Monoclinic Pt4NiPdSi3 from first principles

This crystal was derived from Pt4Pd2Si3 (Amm2; itself made from Pt2Si by substitution) by replacing 50% of the Pd by Ni in an ordered pattern.

Quantum ESPRESSO relaxed the cell in PBE, with GBRV 1.5 ultrasoft PBE pseudopotentials, cutoffs of 45 Ry for the orbitals and 360 Ry for the density, and Gaussian smearing of 0.1 eV. A copy was also relaxed with the machine-learned potential PET-OMat-S and AM05 (VASP).

Computing times, on virtual CPUs of a shared server
Method | k-points | One run
PBE (Quantum ESPRESSO) | 8×5×5 | 2.9 min on 8 CPUs
AM05 (VASP) | 8×5×5 | not given
r2SCAN (GPAW) | 8×5×5 | not given
PET-OMat-S | n/a | under 1 s on 1 CPU
One run is the wall time to compute the 9-atom cell from scratch, at fixed geometry with those k-points, plus any analysis of its bands, orbitals and charges, which differs between methods.

The density of states is a broadened average over interpolated bands, and can be 20% or more from the value at the Fermi level itself. The properties listed below are for a state with no moment on Ni.

The crystal is monoclinic (Pm). Its primitive cell in POSCAR format:
Pt4NiPdSi3
1.0
0 3.5503 0
5.5489 0 -3.3026
-5.4934 0 -3.2114
Si Ni Pd Pt
3 1 1 4
Direct
0 0.322 0.6678
0 0.6817 0.3534
0.5 0.005 0.0025
0 0 0.7461
0 0.7278 0.0018
0.5 0.3574 0.9498
0.5 0.6408 0.6098
0.5 0.9886 0.3951
0 0.2767 0.2737

At 0 K, PET-OMat-S finds no imaginary vibration in a supercell of 72 atoms. Its PBE energy of mixing from Pt4Pd2Si3 and Pt4Ni2Si3 in the Amm2 structure is −8 meV/atom.

Property | PBE | PET-OMat-S | AM05
Formation energy (eV/atom) | −0.630 | −0.644 | −0.718
Volume per atom (Å³) | 14.19 | 14.20 | 13.60
Bulk modulus (GPa) | n/a | 185 | n/a
Density of states within 0.4 eV of E_F (states/eV per atom) | 0.23 | n/a | 0.22

It has no band gap in PBE.